Relaxed structures: Cs2Ni3P2I2

Hydrostatic pressure was applied to Cs2Ni3P2I2. The atoms and the lattice relaxed at each pressure.

Cs2Ni3P2I2 (Fmm2), at 0.5 GPa, relaxed in PBEsol (VASP):
{"group": "Fmm2", "cell": {"a": 6.242, "b": 14.555, "c": 10.875}, "sites": [["Cs", "8c", 0, 0.1447, 0.4966], ["I", "8c", 0, 0.1302, 0.168], ["Ni", "4a", 0, 0, 0.008], ["Ni", "8d", 0.2448, 0, 0.2456], ["P", "8c", 0, 0.0777, 0.8357]]}

Cs2Ni3P2I2 (Fmm2), at 1 GPa, relaxed in PBEsol (VASP):
{"group": "Fmm2", "cell": {"a": 6.186, "b": 14.274, "c": 10.882}, "sites": [["Cs", "8c", 0, 0.1451, 0.4948], ["I", "8c", 0, 0.133, 0.1685], ["Ni", "4a", 0, 0, 0.0092], ["Ni", "8d", 0.2448, 0, 0.2452], ["P", "8c", 0, 0.0792, 0.837]]}

Cs2Ni3P2I2 (Fmm2), at 2 GPa, relaxed in PBEsol (VASP):
{"group": "Fmm2", "cell": {"a": 6.092, "b": 13.827, "c": 10.905}, "sites": [["Cs", "8c", 0, 0.145, 0.4917], ["I", "8c", 0, 0.1377, 0.1694], ["Ni", "4a", 0, 0, 0.0112], ["Ni", "8d", 0.2453, 0, 0.2441], ["P", "8c", 0, 0.0817, 0.8392]]}
